Crystal record: W3NbGe2Si6 (C2/m)

W3NbGe2Si6 was modelled from W3MoGe2Si6 (C2/m; itself made from WSi2 by substitution) by replacing Mo by Nb.

We optimised the atoms and lattice with plane-wave PBE in VASP, keeping the symmetry. For comparison we relaxed it with the machine-learned potential SevenNet-l3i5.

Computing times, on virtual CPUs of a shared server
Method | k-points | One run
PBE (VASP) | 11×11×3 | 1.9 min on 12 CPUs
SevenNet-l3i5 | n/a | under 1 s on 1 CPU
One run is the wall time to compute the 12-atom cell from scratch, at fixed geometry with those k-points, plus any analysis of its bands, orbitals and charges, which differs between methods.

The density of states is a broadened average over interpolated bands, and can be 20% or more from the value at the Fermi level itself.

Property | Method and value
Formation energy (eV/atom) | PBE gives −0.258, SevenNet-l3i5 gives −0.289
Volume per atom (Å³) | PBE gives 14.37, SevenNet-l3i5 gives 14.43
Bulk modulus (GPa) | SevenNet-l3i5 gives 205
Density of states within 0.4 eV of E_F (states/eV per atom) | PBE gives 0.24

It has no band gap in PBE, and the states at the Fermi level are mainly W d and Nb d.

At 0 K, SevenNet-l3i5 finds no imaginary vibration in a supercell of 48 atoms.

The crystal is monoclinic, C2/m (No. 12), with a = 8.684 Å, b = 3.272 Å, c = 12.708 Å, β = 107.2°. Its sites are Si 4i (0.506, 0, 0.1699), 4i (0.001, 0, 0.6660), 4i (0.251, 0, 0.5849); Ge 4i (0.751, 0, 0.0864); Nb 2d (0, 1/2, 1/2); W 4i (0.249, 0, 0.2515), 2a (0, 0, 0).